Crystal record: Ca2Hg3Cu2 (C2/m)

This crystal was derived from Ca2Mg3Cu2 (C2/m) by replacing Mg by Hg.

r2SCAN: meta-GGA DFT (VASP), gave the structure
PBEsol: plane-wave DFT (Quantum ESPRESSO), relaxed for itself
PET-OMat-S: machine-learned potential, relaxed for itself

Computing times, on virtual CPUs of a shared AMD EPYC server
Method | k-points | One run
r2SCAN (VASP) | 9×9×5 | not given
r2SCAN (GPAW) | 9×9×5 | 7.2 min on 8 CPUs
PBEsol (Quantum ESPRESSO) | 9×9×5 | not given
r2SCAN-L (VASP) | 9×9×5 | not given
PET-OMat-S | n/a | under 1 s on 1 CPU
One run is the wall time to compute the 7-atom cell from scratch, at fixed geometry with those k-points, plus any analysis of its bands, orbitals and charges, which differs between methods.

The density of states is a broadened average over interpolated bands, and can be 20% or more from the value at the Fermi level itself.

Formation energy (eV/atom): r2SCAN gives −0.277, PBEsol gives −0.316, PET-OMat-S gives −0.251
Volume per atom (Å³): r2SCAN gives 21.61, PBEsol gives 20.76, PET-OMat-S gives 22.11
Bulk modulus (GPa): PET-OMat-S gives 49
Density of states at E_F (states/eV per atom): r2SCAN gives 0.43, PBEsol gives 0.45

It has no band gap in r2SCAN.

At 0 K, PET-OMat-S finds no imaginary vibration in a supercell of 56 atoms.

The crystal is monoclinic (C2/m). Its primitive cell in POSCAR format:
Ca2Hg3Cu2
1.0
5.1593 -2.1375 0.0581
5.1593 2.1375 0.0581
-2.9916 0 6.8245
Hg Ca Cu
3 2 2
Direct
0 0 0
0.1305 0.1305 0.4453
0.8695 0.8695 0.5547
0.36 0.36 0.2276
0.64 0.64 0.7724
0.3597 0.3597 0.7991
0.6403 0.6403 0.2009